Relaxed structures: Ga6AlP3As4

One point defect at a time was put into Ga6AlP3As4: P vacancy (site 1 of 3); As vacancy (site 1 of 4); Al interstitial. The perfect cell has 42 atoms. Its lattice was held, and the atoms relaxed.

A neutral P vacancy (site 1 of 3) in Ga6AlP3As4 (Cm), 42-atom cell, spin-polarized, relaxed in r2SCAN:
41
Lattice="-5.9157 3.4122 0.0014 0.0028 6.8292 -0.0014 0.009 2.2811 -22.5348" pbc="T T T"
Ga -5.878 5.685 -22.341
Ga -1.916 5.687 -22.328
Ga -3.897 9.107 -22.342
P -1.93 3.403 -21.554
P -3.894 6.822 -21.585
P -5.855 10.25 -21.548
Ga -1.933 3.374 -19.161
Ga -3.834 6.792 -19.214
Ga -5.821 10.279 -19.152
P -5.852 7.959 -18.502
P -1.904 7.918 -18.358
P -3.831 4.57 -18.321
Ga -5.534 7.764 -16.226
Ga -3.737 4.633 -15.872
Ga -1.921 7.809 -15.932
P -5.884 5.655 -15.337
P -3.875 9.114 -15.335
Ga -2.186 5.763 -13.596
Ga -0.103 2.331 -12.995
Ga -4.052 9.133 -12.993
As -2.084 3.559 -12.314
As -3.988 6.83 -12.254
As -0.207 6.816 -12.347
Ga -0.106 6.825 -9.867
Ga -2.035 3.481 -9.844
Ga -3.968 6.827 -9.799
As -4.032 4.548 -8.959
As -0.042 4.566 -8.957
As -2.022 8.015 -8.958
Al -3.98 4.554 -6.483
Al -0.022 4.565 -6.481
Al -1.994 7.987 -6.482
As -0.023 2.289 -5.609
As -2 5.701 -5.629
As -3.965 9.113 -5.605
Ga -1.967 5.691 -3.152
Ga -5.91 5.692 -3.142
Ga -3.934 9.107 -3.136
As -1.958 3.416 -2.269
As -3.934 6.828 -2.277
As -5.909 10.243 -2.279

A neutral P vacancy (site 1 of 3) in Ga6AlP3As4 (Cm), 42-atom cell, spin-polarized, relaxed in PBEsol:
41
Lattice="-5.9029 3.4086 -0.0006 -0.0005 6.8163 0.0006 -0.0035 2.2702 -22.4934" pbc="T T T"
Ga -5.886 5.664 -22.29
Ga -1.935 5.663 -22.268
Ga -3.912 9.078 -22.288
P -1.947 3.381 -21.501
P -3.91 6.8 -21.531
P -5.867 10.22 -21.499
Ga -3.857 6.771 -19.159
Ga -1.952 3.35 -19.112
Ga -5.841 10.243 -19.108
P -5.87 7.934 -18.454
P -3.851 4.546 -18.291
P -1.927 7.884 -18.298
Ga -5.617 7.779 -16.156
Ga -3.737 4.615 -15.865
Ga -1.94 7.754 -15.875
P -5.878 5.625 -15.313
P -3.881 9.089 -15.31
Ga -2.153 5.776 -13.648
Ga -0.092 2.334 -12.976
Ga -4.038 9.13 -12.973
As -2.068 3.587 -12.322
As -3.949 6.818 -12.257
As -0.212 6.805 -12.33
Ga -2.022 3.49 -9.851
Ga -0.105 6.813 -9.857
Ga -3.944 6.816 -9.801
As -4.019 4.543 -8.957
As -0.03 4.557 -8.953
As -2.012 8.015 -8.955
Al -3.969 4.547 -6.479
Al -0.018 4.555 -6.476
Al -1.989 7.977 -6.478
As -0.02 2.285 -5.592
As -1.993 5.692 -5.619
As -3.955 9.099 -5.587
Ga -5.901 5.681 -3.13
Ga -1.967 5.677 -3.143
Ga -3.931 9.089 -3.122
As -1.958 3.407 -2.251
As -3.929 6.813 -2.262
As -5.903 10.222 -2.265

A neutral As vacancy (site 1 of 4) in Ga6AlP3As4 (Cm), 42-atom cell, spin-polarized, relaxed in r2SCAN:
41
Lattice="-5.9157 3.4122 0.0014 0.0028 6.8292 -0.0014 0.009 2.2811 -22.5348" pbc="T T T"
Ga -5.904 5.693 -22.51
Ga -3.938 9.112 -22.511
Ga -1.963 5.701 -22.271
P -1.964 3.408 -21.706
P -3.947 6.842 -21.699
P -5.895 10.255 -21.695
Ga -1.965 3.427 -19.314
Ga -3.929 6.829 -19.31
Ga 0.001 6.83 -19.309
P -3.941 4.554 -18.552
P -5.905 7.968 -18.55
P -1.964 7.977 -18.552
Ga -3.94 4.555 -16.167
Ga -5.905 7.969 -16.166
Ga -1.964 7.976 -16.168
P 0.005 2.282 -15.407
P -1.965 5.696 -15.415
P -3.934 9.11 -15.407
Ga 0.004 2.283 -13.029
Ga -1.964 5.693 -13.034
Ga -3.932 9.111 -13.028
As -1.965 3.42 -12.167
As -3.937 6.832 -12.184
As -5.908 10.245 -12.183
Ga -1.964 3.421 -9.695
Ga -3.938 6.832 -9.722
Ga -5.907 10.244 -9.722
As -3.947 4.561 -8.856
As -1.964 7.961 -8.864
As -5.899 7.975 -8.849
Al -3.94 4.557 -6.378
Al -5.906 7.97 -6.367
Al -1.963 7.963 -6.389
As -0.018 2.287 -5.527
As -1.968 5.672 -5.523
As -3.909 9.119 -5.528
Ga -3.601 2.431 -3.039
Ga -0.327 2.395 -3.038
Ga -1.996 5.363 -3.027
As -3.978 6.832 -2.391
As -5.886 10.21 -2.391

A neutral As vacancy (site 1 of 4) in Ga6AlP3As4 (Cm), 42-atom cell, spin-polarized, relaxed in PBEsol:
41
Lattice="-5.9029 3.4086 -0.0006 -0.0005 6.8163 0.0006 -0.0035 2.2702 -22.4934" pbc="T T T"
Ga -5.904 5.679 -22.465
Ga -3.946 9.091 -22.464
Ga -1.974 5.687 -22.316
P -1.972 3.402 -21.682
P -3.948 6.824 -21.672
P -5.902 10.231 -21.667
Ga -1.972 3.423 -19.295
Ga -3.926 6.809 -19.289
Ga -0.019 6.808 -19.285
P -3.946 4.54 -18.531
P -5.901 7.948 -18.529
P -1.973 7.961 -18.529
Ga -3.941 4.544 -16.15
Ga -5.902 7.951 -16.149
Ga -1.971 7.959 -16.15
P -0.004 2.273 -15.387
P -1.971 5.682 -15.398
P -3.937 9.091 -15.386
Ga -0.005 2.275 -13.013
Ga -1.969 5.679 -13.021
Ga -3.933 9.093 -13.013
As -3.937 6.818 -12.164
As -0.002 6.817 -12.163
As -1.968 3.413 -12.142
Ga -1.966 3.415 -9.671
Ga -3.937 6.82 -9.705
Ga -5.903 10.226 -9.705
As -3.947 4.554 -8.831
As -1.968 7.944 -8.84
As -5.891 7.963 -8.822
Al -3.935 4.549 -6.351
Al -1.968 7.947 -6.365
Al -5.899 7.96 -6.337
As -0.026 2.282 -5.488
As -1.969 5.662 -5.476
As -3.903 9.104 -5.482
Ga -3.55 2.44 -2.996
Ga -0.352 2.385 -3.002
Ga -1.999 5.33 -2.981
As -3.982 6.821 -2.388
As -5.866 10.181 -2.388
